Relaxed structures: Fe3O4

In Fe3O4, one Fe atom in 18 (site 1 of 2) was replaced by B or Ca. All runs used one cell of 42 atoms, in which the atoms and the lattice relaxed.

B substituting for Fe (site 1 of 2) in Fe3O4 (Amm2), 1 in 18, spin-polarized, relaxed in r2SCAN:
{"group": "Amm2", "cell": {"a": 10.001, "b": 8.358, "c": 9.866}, "sites": [["B", "2a", 0, 0, 0.9976], ["Fe", "2b", 0.5, 0, 0.8794], ["Fe", "4c", 0.1613, 0, 0.37], ["Fe", "4c", 0.3241, 0, 0.6277], ["Fe", "4d", 0, 0.1629, 0.6442], ["Fe", "4e", 0.5, 0.156, 0.3789], ["Fe", "8f", 0.1994, 0.1788, 0.8687], ["Fe", "8f", 0.3233, 0.1564, 0.1305], ["O", "2a", 0, 0, 0.4853], ["O", "2b", 0.5, 0, 0.5343], ["O", "4c", 0.1348, 0, 0.7381], ["O", "4c", 0.2497, 0, 0.9944], ["O", "4c", 0.3686, 0, 0.2804], ["O", "4d", 0, 0.1511, 0.9792], ["O", "4e", 0.5, 0.1647, 0.0272], ["O", "8f", 0.1394, 0.1781, 0.2289], ["O", "8f", 0.2525, 0.1647, 0.5041], ["O", "8f", 0.3746, 0.163, 0.7735]]}

B substituting for Fe (site 1 of 2) in Fe3O4 (Amm2), 1 in 18, spin-polarized, relaxed in PBEsol (doubtful: it relaxed to a cell whose proportions differ from the given one's by over 8%):
{"group": "Amm2", "cell": {"a": 10.004, "b": 8.177, "c": 9.789}, "sites": [["B", "2a", 0, 0, 0.9963], ["Fe", "2b", 0.5, 0, 0.874], ["Fe", "4c", 0.1555, 0, 0.3745], ["Fe", "4c", 0.329, 0, 0.6243], ["Fe", "4d", 0, 0.1772, 0.6501], ["Fe", "4e", 0.5, 0.1585, 0.3717], ["Fe", "8f", 0.2004, 0.1782, 0.8682], ["Fe", "8f", 0.3282, 0.1583, 0.1268], ["O", "2a", 0, 0, 0.4953], ["O", "2b", 0.5, 0, 0.525], ["O", "4c", 0.1308, 0, 0.7407], ["O", "4c", 0.2404, 0, 0.9994], ["O", "4c", 0.3668, 0, 0.2772], ["O", "4d", 0, 0.1562, 0.9811], ["O", "4e", 0.5, 0.1658, 0.0231], ["O", "8f", 0.1352, 0.1758, 0.2328], ["O", "8f", 0.2457, 0.1658, 0.507], ["O", "8f", 0.3733, 0.1645, 0.7716]]}

Ca substituting for Fe (site 1 of 2) in Fe3O4 (Amm2), 1 in 18, spin-polarized, relaxed in r2SCAN:
{"group": "Amm2", "cell": {"a": 9.815, "b": 8.507, "c": 9.824}, "sites": [["Ca", "2a", 0, 0, 0.1119], ["Fe", "2b", 0.5, 0, 0.8747], ["Fe", "4c", 0.1746, 0, 0.3717], ["Fe", "4c", 0.3229, 0, 0.6311], ["Fe", "4d", 0, 0.1625, 0.6244], ["Fe", "4e", 0.5, 0.1655, 0.3822], ["Fe", "8f", 0.1782, 0.1767, 0.8723], ["Fe", "8f", 0.3247, 0.1575, 0.1289], ["O", "2a", 0, 0, 0.4757], ["O", "2b", 0.5, 0, 0.5317], ["O", "4c", 0.132, 0, 0.7249], ["O", "4c", 0.2362, 0, 0.9985], ["O", "4c", 0.3689, 0, 0.2789], ["O", "4d", 0, 0.1956, 0.9616], ["O", "4e", 0.5, 0.1614, 0.0268], ["O", "8f", 0.1376, 0.1782, 0.2237], ["O", "8f", 0.2593, 0.1658, 0.5005], ["O", "8f", 0.37, 0.1628, 0.776]]}

Ca substituting for Fe (site 1 of 2) in Fe3O4 (Amm2), 1 in 18, spin-polarized, relaxed in PBEsol (doubtful: it relaxed to a cell whose proportions differ from the given one's by over 8%):
{"group": "Amm2", "cell": {"a": 9.724, "b": 8.395, "c": 9.756}, "sites": [["Ca", "2a", 0, 0, 0.1119], ["Fe", "2b", 0.5, 0, 0.8754], ["Fe", "4c", 0.1755, 0, 0.3731], ["Fe", "4c", 0.326, 0, 0.634], ["Fe", "4d", 0, 0.1588, 0.624], ["Fe", "4e", 0.5, 0.1665, 0.382], ["Fe", "8f", 0.1767, 0.1767, 0.8722], ["Fe", "8f", 0.3248, 0.1597, 0.1286], ["O", "2a", 0, 0, 0.4718], ["O", "2b", 0.5, 0, 0.5294], ["O", "4c", 0.1339, 0, 0.7243], ["O", "4c", 0.2342, 0, 0.9988], ["O", "4c", 0.3687, 0, 0.2764], ["O", "4d", 0, 0.1986, 0.9623], ["O", "4e", 0.5, 0.161, 0.0281], ["O", "8f", 0.1396, 0.1775, 0.2238], ["O", "8f", 0.2629, 0.1654, 0.4994], ["O", "8f", 0.3699, 0.1631, 0.7774]]}
